Computed properties of Sr2Ag (Pnma)

The starting structure is a calculated one from the Alexandria database (agm003295709).

Structure relaxed by r2SCAN in our DFT code. Also run on that structure: the hybrid HSE06 (our DFT code). Relaxed separately: PBEsol (our DFT code) and the machine-learned potential PET-OMAD-S.

Computing times, on virtual CPUs of a shared AMD EPYC server
Method | k-points | One run
r2SCAN (our DFT code) | 4×8×3 | 1.8 min on 2 CPUs
r2SCAN (VASP) | 4×8×3 | not given
PBEsol (our DFT code) | 4×8×3 | 88 s on 1 CPU
r2SCAN+SOC (our DFT code) | 4×8×3 | 2.3 min on 8 CPUs
HSE06 (our DFT code) | 4×8×3 | 2.7 min on 8 CPUs
HISS (our DFT code) | 4×8×3 | 2.7 min on 8 CPUs
PET-OMAD-S | n/a | under 1 s on 1 CPU
One run is the wall time to compute the 12-atom cell from scratch, at fixed geometry with those k-points, plus any analysis of its bands, orbitals and charges, which differs between methods.

HSE06 tends to make a metal's bands too wide and its moments too large, so a GGA is often nearer to measurement. The density of states is a broadened average over interpolated bands, and can be 20% or more from the value at the Fermi level itself.

The crystal is orthorhombic (Pnma). Its primitive cell in extended XYZ format, in Å:
12
Lattice="9.0582 0 0 0 4.4093 0 0 0 11.5415" pbc="T T T"
Sr 4.61 1.102 7.944
Sr 4.448 3.307 3.598
Sr 8.977 3.307 2.173
Sr 0.081 1.102 9.369
Sr 7.493 1.102 5.249
Sr 1.565 3.307 6.293
Sr 6.094 3.307 11.019
Sr 2.964 1.102 0.522
Ag 6.348 1.102 1.927
Ag 2.71 3.307 9.614
Ag 7.239 3.307 7.698
Ag 1.819 1.102 3.844

At 0 K, PBEsol finds no imaginary vibration at the zone centre.

Property | Method and value
Formation energy (eV/atom) | r2SCAN gives −0.180, PBEsol gives −0.178, PET-OMAD-S gives −0.168
Volume per atom (Å³) | r2SCAN gives 38.41, PBEsol gives 36.23, PET-OMAD-S gives 36.50
Bulk modulus (GPa) | PBEsol gives 21, PET-OMAD-S gives 19
Density of states within 0.4 eV of E_F (states/eV per atom) | r2SCAN gives 0.77, HSE06 gives 0.67, PBEsol gives 0.79
Shear modulus (GPa) | PBEsol gives 9, PET-OMAD-S gives 8
Debye temperature from elasticity (K) | PBEsol gives 149, PET-OMAD-S gives 141
Highest phonon at Γ (cm⁻¹) | PBEsol gives 121, PET-OMAD-S gives 115

It has no band gap in r2SCAN. It has none in HSE06 or HISS either.